Relaxed structures: CaCu2O4

Biaxial strain was applied to CaCu2O4 in the (001) plane. Positive strain is tensile. Indices refer to the conventional cell of the ordered crystal (I41/a). The atoms and the rest of the lattice relaxed, so that the only stress is the imposed one.

CaCu2O4 (I41/a), -1.5% biaxial strain in the (001) plane, relaxed in r2SCAN (VASP):
{"group": "I4_1/a", "origin": 2, "cell": {"a": 5.631, "c": 9.499}, "sites": [["Ca", "4b", 0, 0.25, 0.625], ["Cu", "8c", 0, 0, 0], ["O", "16f", 0.1407, 0.0277, 0.826]]}

CaCu2O4 (I41/a), -1.5% biaxial strain in the (001) plane, relaxed in PBEsol (VASP):
{"group": "I4_1/a", "origin": 2, "cell": {"a": 5.611, "c": 9.473}, "sites": [["Ca", "4b", 0, 0.25, 0.625], ["Cu", "8c", 0, 0, 0], ["O", "16f", 0.1417, 0.029, 0.8258]]}

CaCu2O4 (I41/a), -3% biaxial strain in the (001) plane, relaxed in r2SCAN (VASP):
{"group": "I4_1/a", "origin": 2, "cell": {"a": 5.546, "c": 9.573}, "sites": [["Ca", "4b", 0, 0.25, 0.625], ["Cu", "8c", 0, 0, 0], ["O", "16f", 0.1387, 0.0302, 0.8263]]}

CaCu2O4 (I41/a), -3% biaxial strain in the (001) plane, relaxed in PBEsol (VASP):
{"group": "I4_1/a", "origin": 2, "cell": {"a": 5.526, "c": 9.554}, "sites": [["Ca", "4b", 0, 0.25, 0.625], ["Cu", "8c", 0, 0, 0], ["O", "16f", 0.1395, 0.0315, 0.8261]]}

CaCu2O4 (I41/a), -4.5% biaxial strain in the (001) plane, relaxed in r2SCAN (VASP):
{"group": "I4_1/a", "origin": 2, "cell": {"a": 5.46, "c": 9.65}, "sites": [["Ca", "4b", 0, 0.25, 0.625], ["Cu", "8c", 0, 0, 0], ["O", "16f", 0.1361, 0.0326, 0.8265]]}

CaCu2O4 (I41/a), -4.5% biaxial strain in the (001) plane, relaxed in PBEsol (VASP):
{"group": "I4_1/a", "origin": 2, "cell": {"a": 5.44, "c": 9.637}, "sites": [["Ca", "4b", 0, 0.25, 0.625], ["Cu", "8c", 0, 0, 0], ["O", "16f", 0.1366, 0.0339, 0.8263]]}

CaCu2O4 (I41/a), -4.5% biaxial strain in the (001) plane, other dimensions held, relaxed in r2SCAN (VASP):
{"group": "I4_1/a", "origin": 2, "cell": {"a": 5.46, "c": 9.426}, "sites": [["Ca", "4b", 0, 0.25, 0.625], ["Cu", "8c", 0, 0, 0], ["O", "16f", 0.136, 0.0331, 0.8248]]}

CaCu2O4 (I41/a), -4.5% biaxial strain in the (001) plane, other dimensions held, relaxed in PBEsol (VASP):
{"group": "I4_1/a", "origin": 2, "cell": {"a": 5.44, "c": 9.395}, "sites": [["Ca", "4b", 0, 0.25, 0.625], ["Cu", "8c", 0, 0, 0], ["O", "16f", 0.1366, 0.0346, 0.8245]]}
